Relaxed structures: Hf2Ti3N5

The amount of Se in Hf2Ti3N5 was varied, by putting it in place of one N atom (next to 6 Ti) in cells of 20 and 10 atoms. In each cell the atoms and the lattice relaxed.

Hf2Ti3N5 (Immm), relaxed in r2SCAN (VASP):
{"group": "Immm", "cell": {"a": 3.09, "b": 4.372, "c": 15.412}, "sites": [["Hf", "4i", 0, 0, 0.196], ["N", "2d", 0, 0.5, 0], ["N", "4j", 0, 0.5, 0.1979], ["N", "4j", 0, 0.5, 0.4036], ["Ti", "2a", 0, 0, 0], ["Ti", "4i", 0, 0, 0.4059]]}

Hf2Ti3N5 (Immm), relaxed in LDA (SIESTA):
{"group": "Immm", "cell": {"a": 3.047, "b": 4.323, "c": 15.232}, "sites": [["Hf", "4i", 0, 0, 0.1964], ["N", "2d", 0, 0.5, 0], ["N", "4j", 0, 0.5, 0.1966], ["N", "4j", 0, 0.5, 0.4046], ["Ti", "2a", 0, 0, 0], ["Ti", "4i", 0, 0, 0.4054]]}

Se substituting for N (next to 6 Ti) in Hf2Ti3N5 (Immm), 10% Se, relaxed in r2SCAN (VASP):
{"group": "C2/m", "cell": {"a": 5.471, "b": 15.803, "c": 5.48, "beta": 109.41}, "sites": [["Hf", "8j", 0.2436, 0.3039, 0.7518], ["N", "2c", 0, 0, 0.5], ["N", "4g", 0, 0.0977, 0], ["N", "4g", 0, 0.2989, 0], ["N", "4h", 0, 0.2064, 0.5], ["N", "4h", 0, 0.4033, 0.5], ["Se", "2b", 0, 0.5, 0], ["Ti", "4i", 0.2214, 0, 0.2809], ["Ti", "8j", 0.2141, 0.1066, 0.7127]]}

Se substituting for N (next to 6 Ti) in Hf2Ti3N5 (Immm), 10% Se, relaxed in PBEsol (VASP):
{"group": "C2/m", "cell": {"a": 5.436, "b": 15.658, "c": 5.443, "beta": 109.51}, "sites": [["Hf", "8j", 0.2447, 0.3036, 0.7516], ["N", "2c", 0, 0, 0.5], ["N", "4g", 0, 0.0966, 0], ["N", "4g", 0, 0.3006, 0], ["N", "4h", 0, 0.2051, 0.5], ["N", "4h", 0, 0.404, 0.5], ["Se", "2b", 0, 0.5, 0], ["Ti", "4i", 0.221, 0, 0.2799], ["Ti", "8j", 0.2173, 0.1068, 0.7156]]}

Se substituting for N (next to 6 Ti) in Hf2Ti3N5 (Immm), 10% Se, relaxed in LDA (SIESTA):
{"group": "C2/m", "cell": {"a": 5.41, "b": 15.576, "c": 5.416, "beta": 109.53}, "sites": [["Hf", "8j", 0.2446, 0.1965, 0.2518], ["N", "2b", 0, 0.5, 0], ["N", "4g", 0, 0.0957, 0], ["N", "4g", 0, 0.295, 0], ["N", "4h", 0, 0.1987, 0.5], ["N", "4h", 0, 0.4037, 0.5], ["Se", "2c", 0, 0, 0.5], ["Ti", "4i", 0.2208, 0.5, 0.7801], ["Ti", "8j", 0.2181, 0.3928, 0.2158]]}

Se substituting for N (next to 6 Ti) in Hf2Ti3N5 (Immm), 20% Se, relaxed in r2SCAN (VASP):
10
Lattice="-3.2485 -0.0001 0 0.0002 4.3499 0 1.6242 -2.1749 -8.6824" pbc="T T T"
Ti -0.188 -2.172 -8.672
Se 1.438 0.004 -8.672
N -0.186 2.18 -6.621
Ti -0.187 0.005 -6.541
Hf -1.811 2.18 -5.179
N -1.811 0.005 -5.115
Hf -0.186 0.005 -3.483
N -0.186 2.18 -3.547
Ti -1.811 2.18 -2.121
N -1.81 0.005 -2.042

Se substituting for N (next to 6 Ti) in Hf2Ti3N5 (Immm), 20% Se, relaxed in PBEsol (VASP):
10
Lattice="-3.2203 0 0 0 4.3213 0 1.6101 -2.1607 -8.6298" pbc="T T T"
Ti -0.184 -2.155 -8.62
Se 1.425 0.004 -8.62
N -0.185 2.165 -6.596
Ti -0.185 0.005 -6.488
N -1.795 0.005 -5.095
Hf -1.795 2.165 -5.14
Hf -0.185 0.005 -3.47
N -0.185 2.165 -3.515
Ti -1.795 2.165 -2.122
N -1.795 0.005 -2.014

Se substituting for N (next to 6 Ti) in Hf2Ti3N5 (Immm), 20% Se, relaxed in LDA (SIESTA):
10
Lattice="-3.2085 0 0 0 4.2993 0 1.6043 -2.1497 -8.5875" pbc="T T T"
Ti -0.184 -2.145 -8.578
Se 1.42 0.005 -8.578
N -0.184 2.154 -6.565
Ti -0.184 0.005 -6.438
N -1.789 0.005 -5.076
Hf -1.789 2.154 -5.112
Hf -0.185 0.005 -3.455
N -0.184 2.154 -3.492
Ti -1.788 2.154 -2.129
N -1.789 0.005 -2.002
